Relaxed structures: SnSSe

In a sheet of SnSSe, every Sn atom was replaced by Ti, Ge or W. Each began in the structure of SnSSe, and the atoms and the in-plane lattice relaxed within its symmetry.

A sheet of SnSSe, relaxed in RPBE (VASP):
3
Lattice="3.8236 0 0 -1.9118 3.3114 0 0 0 16.0714" pbc="T T F"
Se 1.912 1.104 6.497
Sn 0 0 8.117
S 0 2.208 9.576

A sheet of SnSSe, relaxed in MS2 (GPAW):
3
Lattice="3.7316 0 0 -1.8658 3.2316 0 0 0 16.0714" pbc="T T F"
Se 1.866 1.077 6.523
Sn 0 0 8.112
S 0 2.154 9.554

A sheet of SnSSe, relaxed in PBE (CP2K):
3
Lattice="3.8116 0 0 -1.9058 3.3009 0 0 0 16.0714" pbc="T T F"
Se 1.906 1.1 6.491
Sn 0 0 8.113
S 0 2.201 9.585

A sheet of TiSSe, relaxed in RPBE (VASP):
3
Lattice="3.5183 0 0 -1.7592 3.047 0 0 0 15.9838" pbc="T T F"
Se 1.759 1.016 6.486
Ti 0 0 8.114
S 0 2.031 9.452

A sheet of TiSSe, relaxed in MS2 (GPAW):
3
Lattice="3.4745 0 0 -1.7372 3.009 0 0 0 15.9838" pbc="T T F"
Se 1.737 1.003 6.504
Ti 0 0 8.103
S 0 2.006 9.444

A sheet of GeSSe, relaxed in RPBE (VASP):
3
Lattice="3.5746 0 0 -1.7873 3.0957 0 0 0 15.8967" pbc="T T F"
Se 1.787 1.032 6.491
Ge 0 0 8.023
S 0 2.064 9.405

A sheet of GeSSe, relaxed in MS2 (GPAW):
3
Lattice="3.4946 0 0 -1.7473 3.0264 0 0 0 15.8967" pbc="T T F"
Se 1.747 1.009 6.521
Ge 0 0 8.018
S 0 2.018 9.379

A sheet of GeSSe, relaxed in PBE (CP2K):
3
Lattice="3.5462 0 0 -1.7731 3.0711 0 0 0 15.8967" pbc="T T F"
Se 1.773 1.024 6.479
Ge 0 0 8.027
S 0 2.047 9.413

A sheet of WSSe, unstable to distortion according to a learned potential, relaxed in RPBE (VASP):
3
Lattice="3.2837 0 0 -1.6419 2.8438 0 0 0 16.0477" pbc="T T F"
Se 1.642 0.948 6.366
W 0 0 8.127
S 0 1.896 9.656

A sheet of WSSe, unstable to distortion according to a learned potential, relaxed in MS2 (GPAW):
3
Lattice="3.1888 0 0 -1.5944 2.7616 0 0 0 16.0477" pbc="T T F"
Se 1.594 0.921 6.353
W 0 0 8.118
S 0 1.841 9.678

A sheet of WSSe, unstable to distortion according to a learned potential, relaxed in PBE (CP2K):
3
Lattice="3.2578 0 0 -1.6289 2.8214 0 0 0 16.0477" pbc="T T F"
Se 1.629 0.94 6.369
W 0 0 8.128
S 0 1.881 9.652

A sheet of GeSSe, held on the lattice of SnSSe, relaxed in RPBE (VASP):
3
Lattice="3.8235 0 0 -1.9118 3.3113 0 0 0 16.0714" pbc="T T F"
Se 1.912 1.104 6.648
Ge 0 0 8.108
S 0 2.208 9.433

A sheet of GeSSe, held on the lattice of SnSSe, relaxed in MS2 (GPAW):
3
Lattice="3.7316 0 0 -1.8658 3.2317 0 0 0 16.0714" pbc="T T F"
Se 1.866 1.077 6.682
Ge 0 0 8.105
S 0 2.154 9.403

A sheet of GeSSe, held on the lattice of SnSSe, relaxed in PBE (CP2K):
3
Lattice="3.8117 0 0 -1.9059 3.301 0 0 0 16.0714" pbc="T T F"
Se 1.906 1.1 6.642
Ge 0 0 8.108
S 0 2.201 9.439
